Li2PtZn (P4/mmm)

The starting structure is that of AuCd (Pm-3m), with Cd replaced by Li and Au replaced by equal parts of Pt and Zn in one ordered arrangement.

Method
We optimised the atoms and lattice with plane-wave PBEsol in VASP, keeping the symmetry. For comparison we relaxed it with the machine-learned potential SevenNet-l3i5.

Computing times, on virtual CPUs of a shared server
Method | k-points | One run
PBEsol (VASP) | 11×11×7 | 38 s on 1 CPU
r2SCAN (VASP) | 11×11×7 | 2.9 min on 1 CPU
SevenNet-l3i5 | n/a | under 1 s on 1 CPU
One run is the wall time to compute the 4-atom cell from scratch, at fixed geometry with those k-points, plus any analysis of its bands, orbitals and charges, which differs between methods.

A machine-learned potential finds that this structure, once disturbed, distorts and gains at least 50 meV per atom. The density of states is a broadened average over interpolated bands, and can be 20% or more from the value at the Fermi level itself. The Fermi velocity is from interpolated bands, which at times puts it 10 to 20% too low.

Structure
The crystal is tetragonal (P4/mmm). Its primitive cell in fractional coordinates:
a, b, c = 3.201, 3.201, 5.215 Å; α, β, γ = 90°, 90°, 90°
Li 0 0 0.7693
Li 0 0 0.2307
Zn 0.5 0.5 0.5
Pt 0.5 0.5 0

Stability
At 0 K, SevenNet-l3i5 finds it unstable against strain.

Properties
Property | Method and value
Formation energy (eV/atom) | PBEsol gives −0.335, SevenNet-l3i5 gives −0.403
Volume per atom (Å³) | PBEsol gives 13.36, SevenNet-l3i5 gives 14.50
Density of states at E_F (states/eV per atom) | PBEsol gives 0.37
Mean Fermi velocity (10⁵ m/s) | PBEsol gives 4.9

It has no band gap in PBEsol. In GPAW, PBEsol gives a volume per atom of 13.63 Å³. With 15×15×9 k-points in place of 11×11×7, PBEsol gives a mean Fermi velocity of 5.4 × 10⁵ m/s.